Relaxed structures: LaPdGa

In LaPdGa, every Pd atom was replaced by Cu, Rh or Au. Each began in the structure of LaPdGa, and the atoms and the lattice relaxed within its symmetry.

LaPdGa (Imm2), relaxed in PBEsol:
{"group": "Imm2", "cell": {"a": 4.481, "b": 7.374, "c": 7.682}, "sites": [["Ga", "4d", 0, 0.3166, 0.286], ["La", "2a", 0, 0, 0.0026], ["La", "2b", 0, 0.5, 0.9041], ["Pd", "4d", 0, 0.2042, 0.6142]]}

LaPdGa (Imm2), relaxed in r2SCAN+SOC:
{"group": "Imm2", "cell": {"a": 4.52, "b": 7.473, "c": 7.803}, "sites": [["Ga", "4d", 0, 0.1833, 0.285], ["La", "2a", 0, 0, 0.9075], ["La", "2b", 0, 0.5, 0.0008], ["Pd", "4d", 0, 0.2918, 0.6143]]}

LaCuGa (Imm2), relaxed in PBEsol:
{"group": "Imm2", "cell": {"a": 4.482, "b": 7.346, "c": 7.447}, "sites": [["Cu", "4d", 0, 0.2022, 0.6162], ["Ga", "4d", 0, 0.3116, 0.285], ["La", "2a", 0, 0, 0.9934], ["La", "2b", 0, 0.5, 0.9111]]}

LaCuGa (Imm2), relaxed in r2SCAN+SOC:
{"group": "Imm2", "cell": {"a": 4.514, "b": 7.442, "c": 7.655}, "sites": [["Cu", "4d", 0, 0.2163, 0.6166], ["Ga", "4d", 0, 0.3063, 0.2833], ["La", "2a", 0, 0, 0.9852], ["La", "2b", 0, 0.5, 0.9219]]}

LaRhGa (Amm2), relaxed in PBEsol:
{"group": "Amm2", "cell": {"a": 4.102, "b": 3.894, "c": 8.188}, "sites": [["Ga", "2b", 0.5, 0, 0.2846], ["La", "2a", 0, 0, 0.9777], ["Rh", "2b", 0.5, 0, 0.5912]]}

LaRhGa (Amm2), relaxed in r2SCAN+SOC:
{"group": "Amm2", "cell": {"a": 4.197, "b": 3.925, "c": 8.222}, "sites": [["Ga", "2b", 0.5, 0, 0.2842], ["La", "2a", 0, 0, 0.9782], ["Rh", "2b", 0.5, 0, 0.5911]]}

LaAuGa (Imm2), relaxed in PBEsol:
{"group": "Imm2", "cell": {"a": 4.609, "b": 7.409, "c": 7.841}, "sites": [["Au", "4d", 0, 0.2809, 0.6165], ["Ga", "4d", 0, 0.1881, 0.2846], ["La", "2a", 0, 0, 0.9201], ["La", "2b", 0, 0.5, 0.9847]]}

LaAuGa (Imm2), relaxed in r2SCAN+SOC:
{"group": "Imm2", "cell": {"a": 4.632, "b": 7.544, "c": 7.927}, "sites": [["Au", "4d", 0, 0.226, 0.617], ["Ga", "4d", 0, 0.3091, 0.2838], ["La", "2a", 0, 0, 0.9802], ["La", "2b", 0, 0.5, 0.9252]]}

LaCuGa (Imm2), held on the lattice of LaPdGa, relaxed in r2SCAN:
{"group": "Imm2", "cell": {"a": 4.522, "b": 7.476, "c": 7.802}, "sites": [["Cu", "4d", 0, 0.2212, 0.617], ["Ga", "4d", 0, 0.3034, 0.2826], ["La", "2a", 0, 0, 0.9815], ["La", "2b", 0, 0.5, 0.9264]]}

LaCuGa (Imm2), held on the lattice of LaPdGa, relaxed in PBEsol:
{"group": "Imm2", "cell": {"a": 4.481, "b": 7.374, "c": 7.681}, "sites": [["Cu", "4d", 0, 0.2117, 0.6166], ["Ga", "4d", 0, 0.3075, 0.2834], ["La", "2a", 0, 0, 0.9872], ["La", "2b", 0, 0.5, 0.9199]]}

LaCuGa (Imm2), held on the lattice of LaPdGa, relaxed in r2SCAN+SOC:
{"group": "Imm2", "cell": {"a": 4.52, "b": 7.473, "c": 7.802}, "sites": [["Cu", "4d", 0, 0.2214, 0.617], ["Ga", "4d", 0, 0.3033, 0.2825], ["La", "2a", 0, 0, 0.9815], ["La", "2b", 0, 0.5, 0.9265]]}
